Relaxed structures: WMn3Co4P4

Biaxial strain was applied to WMn3Co4P4 in the (100) plane. Positive strain is tensile. Indices refer to the conventional cell of the ordered crystal (Pm). The atoms and the rest of the lattice relaxed, so that the only stress is the imposed one.

WMn3Co4P4 (Pm), +0.75% biaxial strain in the (100) plane, spin-polarized, relaxed in PBE (VASP):
{"group": "Pm", "cell": {"a": 5.847, "b": 3.531, "c": 6.778, "beta": 90.11}, "sites": [["Co", "1a", 0.361, 0, 0.565], ["Co", "1a", 0.8539, 0, 0.9398], ["Co", "1b", 0.1419, 0.5, 0.0655], ["Co", "1b", 0.6436, 0.5, 0.4321], ["Mn", "1a", 0.4718, 0, 0.1687], ["Mn", "1a", 0.9738, 0, 0.3278], ["Mn", "1b", 0.5292, 0.5, 0.8306], ["P", "1a", 0.2368, 0, 0.8791], ["P", "1a", 0.7286, 0, 0.6248], ["P", "1b", 0.2676, 0.5, 0.3723], ["P", "1b", 0.7638, 0.5, 0.1248], ["W", "1b", 0.028, 0.5, 0.6695]]}

WMn3Co4P4 (Pm), +1.5% biaxial strain in the (100) plane, spin-polarized, relaxed in PBE (VASP):
{"group": "Pm", "cell": {"a": 5.808, "b": 3.558, "c": 6.829, "beta": 90.08}, "sites": [["Co", "1a", 0.3606, 0, 0.5652], ["Co", "1a", 0.8537, 0, 0.9397], ["Co", "1b", 0.1426, 0.5, 0.0661], ["Co", "1b", 0.6439, 0.5, 0.4312], ["Mn", "1a", 0.4714, 0, 0.1692], ["Mn", "1a", 0.9736, 0, 0.3277], ["Mn", "1b", 0.5297, 0.5, 0.8295], ["P", "1a", 0.2369, 0, 0.8792], ["P", "1a", 0.7295, 0, 0.6244], ["P", "1b", 0.2665, 0.5, 0.3731], ["P", "1b", 0.7635, 0.5, 0.1242], ["W", "1b", 0.028, 0.5, 0.6706]]}

WMn3Co4P4 (Pm), +2.25% biaxial strain in the (100) plane, spin-polarized, relaxed in PBE (VASP):
{"group": "Pm", "cell": {"a": 5.771, "b": 3.584, "c": 6.879, "beta": 90.05}, "sites": [["Co", "1a", 0.3603, 0, 0.5654], ["Co", "1a", 0.8536, 0, 0.9396], ["Co", "1b", 0.1433, 0.5, 0.0666], ["Co", "1b", 0.6441, 0.5, 0.4303], ["Mn", "1a", 0.471, 0, 0.1696], ["Mn", "1a", 0.9734, 0, 0.3276], ["Mn", "1b", 0.5301, 0.5, 0.8285], ["P", "1a", 0.2371, 0, 0.8792], ["P", "1a", 0.7305, 0, 0.624], ["P", "1b", 0.2655, 0.5, 0.3739], ["P", "1b", 0.763, 0.5, 0.1237], ["W", "1b", 0.0281, 0.5, 0.6717]]}

WMn3Co4P4 (Pm), +2.25% biaxial strain in the (100) plane, other dimensions held, spin-polarized, relaxed in PBE (VASP):
{"group": "Pm", "cell": {"a": 5.887, "b": 3.584, "c": 6.879, "beta": 90.15}, "sites": [["Co", "1a", 0.3617, 0, 0.5662], ["Co", "1a", 0.8535, 0, 0.9394], ["Co", "1b", 0.1421, 0.5, 0.0664], ["Co", "1b", 0.6438, 0.5, 0.4308], ["Mn", "1a", 0.471, 0, 0.1687], ["Mn", "1a", 0.9744, 0, 0.3281], ["Mn", "1b", 0.5293, 0.5, 0.8295], ["P", "1a", 0.2339, 0, 0.8785], ["P", "1a", 0.7298, 0, 0.6242], ["P", "1b", 0.2674, 0.5, 0.3742], ["P", "1b", 0.7648, 0.5, 0.1241], ["W", "1b", 0.0283, 0.5, 0.6698]]}
